Relaxed structures: I2O5

Biaxial strain was applied to I2O5 in the (010) plane. Positive strain is tensile. The atoms and the rest of the lattice relaxed, so that the only stress is the imposed one.

I2O5 (P21/c), relaxed in r2SCAN:
{"group": "P2_1/c", "cell": {"a": 11.036, "b": 5.068, "c": 8.229, "beta": 107.29}, "sites": [["I", "4e", 0.126, 0.1185, 0.2158], ["I", "4e", 0.374, 0.6778, 0.159], ["O", "4e", 0.0147, 0.6547, 0.6545], ["O", "4e", 0.1957, 0.0367, 0.4346], ["O", "4e", 0.25, 0.5305, 0.6214], ["O", "4e", 0.3097, 0.0066, 0.7973], ["O", "4e", 0.49, 0.6436, 0.8342]]}

I2O5 (P21/c), relaxed in PBEsol:
{"group": "P2_1/c", "cell": {"a": 10.872, "b": 5.065, "c": 8.058, "beta": 107.72}, "sites": [["I", "4e", 0.1259, 0.1254, 0.2127], ["I", "4e", 0.3737, 0.6633, 0.1542], ["O", "4e", 0.0095, 0.6502, 0.6529], ["O", "4e", 0.1963, 0.0406, 0.4401], ["O", "4e", 0.2502, 0.5354, 0.619], ["O", "4e", 0.3077, 0.0155, 0.7993], ["O", "4e", 0.4937, 0.658, 0.84]]}

I2O5 (P21/c), -3% biaxial strain in the (010) plane, relaxed in r2SCAN:
{"group": "P2_1/c", "cell": {"a": 10.705, "b": 5.184, "c": 7.988, "beta": 107.24}, "sites": [["I", "4e", 0.1262, 0.1212, 0.2127], ["I", "4e", 0.3751, 0.6722, 0.1561], ["O", "4e", 0.0124, 0.6487, 0.6521], ["O", "4e", 0.1954, 0.0404, 0.4395], ["O", "4e", 0.2549, 0.5278, 0.6221], ["O", "4e", 0.3058, 0.5028, 0.3003], ["O", "4e", 0.4972, 0.6576, 0.8384]]}

I2O5 (P21/c), -3% biaxial strain in the (010) plane, relaxed in PBEsol:
{"group": "P2_1/c", "cell": {"a": 10.547, "b": 5.172, "c": 7.816, "beta": 107.7}, "sites": [["I", "4e", 0.1258, 0.1287, 0.207], ["I", "4e", 0.375, 0.6579, 0.1498], ["O", "4e", 0.0071, 0.6451, 0.6495], ["O", "4e", 0.1957, 0.0429, 0.4435], ["O", "4e", 0.255, 0.5319, 0.6187], ["O", "4e", 0.3046, 0.0064, 0.8016], ["O", "4e", 0.4998, 0.6681, 0.8448]]}

I2O5 (P21/c), -1.5% biaxial strain in the (010) plane, relaxed in r2SCAN:
{"group": "P2_1/c", "cell": {"a": 10.871, "b": 5.123, "c": 8.112, "beta": 107.24}, "sites": [["I", "4e", 0.1261, 0.1199, 0.2142], ["I", "4e", 0.3745, 0.675, 0.1574], ["O", "4e", 0.0136, 0.6519, 0.6532], ["O", "4e", 0.1956, 0.0385, 0.4368], ["O", "4e", 0.2524, 0.5288, 0.6214], ["O", "4e", 0.3075, 0.0019, 0.7984], ["O", "4e", 0.4936, 0.651, 0.8361]]}

I2O5 (P21/c), -1.5% biaxial strain in the (010) plane, relaxed in PBEsol:
{"group": "P2_1/c", "cell": {"a": 10.71, "b": 5.115, "c": 7.937, "beta": 107.7}, "sites": [["I", "4e", 0.1258, 0.127, 0.2097], ["I", "4e", 0.3744, 0.6604, 0.1518], ["O", "4e", 0.0083, 0.6479, 0.6511], ["O", "4e", 0.1961, 0.0418, 0.4415], ["O", "4e", 0.2525, 0.5336, 0.6183], ["O", "4e", 0.3059, 0.0113, 0.7999], ["O", "4e", 0.4966, 0.6637, 0.8424]]}

I2O5 (P21/c), +1.5% biaxial strain in the (010) plane, relaxed in r2SCAN:
{"group": "P2_1/c", "cell": {"a": 11.202, "b": 5.018, "c": 8.359, "beta": 107.24}, "sites": [["I", "4e", 0.126, 0.1176, 0.2178], ["I", "4e", 0.3734, 0.6818, 0.1611], ["O", "4e", 0.0158, 0.6569, 0.6561], ["O", "4e", 0.1956, 0.0352, 0.4324], ["O", "4e", 0.2476, 0.532, 0.6218], ["O", "4e", 0.3119, 0.0102, 0.7966], ["O", "4e", 0.4864, 0.6343, 0.8317]]}

I2O5 (P21/c), +1.5% biaxial strain in the (010) plane, relaxed in PBEsol:
{"group": "P2_1/c", "cell": {"a": 11.036, "b": 5.021, "c": 8.178, "beta": 107.7}, "sites": [["I", "4e", 0.126, 0.1238, 0.2161], ["I", "4e", 0.3731, 0.6661, 0.1572], ["O", "4e", 0.0109, 0.6523, 0.6549], ["O", "4e", 0.1961, 0.0394, 0.4394], ["O", "4e", 0.2483, 0.5369, 0.6208], ["O", "4e", 0.3095, 0.0191, 0.7995], ["O", "4e", 0.4911, 0.652, 0.8378]]}

I2O5 (P21/c), +3% biaxial strain in the (010) plane, relaxed in r2SCAN:
{"group": "P2_1/c", "cell": {"a": 11.367, "b": 4.971, "c": 8.482, "beta": 107.24}, "sites": [["I", "4e", 0.126, 0.1167, 0.2197], ["I", "4e", 0.3729, 0.6859, 0.1632], ["O", "4e", 0.0169, 0.6588, 0.6577], ["O", "4e", 0.1954, 0.0337, 0.4307], ["O", "4e", 0.2452, 0.5338, 0.6226], ["O", "4e", 0.3144, 0.0135, 0.7965], ["O", "4e", 0.4829, 0.624, 0.8294]]}

I2O5 (P21/c), +3% biaxial strain in the (010) plane, relaxed in PBEsol:
{"group": "P2_1/c", "cell": {"a": 11.199, "b": 4.98, "c": 8.299, "beta": 107.7}, "sites": [["I", "4e", 0.1262, 0.1226, 0.2197], ["I", "4e", 0.3725, 0.6691, 0.1604], ["O", "4e", 0.0124, 0.6543, 0.6573], ["O", "4e", 0.1957, 0.0384, 0.4392], ["O", "4e", 0.2466, 0.5382, 0.6234], ["O", "4e", 0.3117, 0.0221, 0.8006], ["O", "4e", 0.4889, 0.6451, 0.8356]]}

I2O5 (P21/c), +3% biaxial strain in the (010) plane, other dimensions held, relaxed in r2SCAN:
{"group": "P2_1/c", "cell": {"a": 11.367, "b": 5.068, "c": 8.482, "beta": 107.24}, "sites": [["I", "4e", 0.1267, 0.1134, 0.2208], ["I", "4e", 0.3731, 0.6861, 0.1656], ["O", "4e", 0.0167, 0.6544, 0.6591], ["O", "4e", 0.1952, 0.0357, 0.4326], ["O", "4e", 0.2468, 0.5349, 0.6256], ["O", "4e", 0.3141, 0.0082, 0.799], ["O", "4e", 0.4847, 0.6278, 0.8294]]}

I2O5 (P21/c), +3% biaxial strain in the (010) plane, other dimensions held, relaxed in PBEsol:
{"group": "P2_1/c", "cell": {"a": 11.199, "b": 5.065, "c": 8.299, "beta": 107.7}, "sites": [["I", "4e", 0.1266, 0.1194, 0.2204], ["I", "4e", 0.3727, 0.6702, 0.1623], ["O", "4e", 0.0113, 0.6493, 0.6583], ["O", "4e", 0.1958, 0.0401, 0.4403], ["O", "4e", 0.2471, 0.5403, 0.6248], ["O", "4e", 0.3118, 0.0178, 0.8022], ["O", "4e", 0.4894, 0.6445, 0.8349]]}
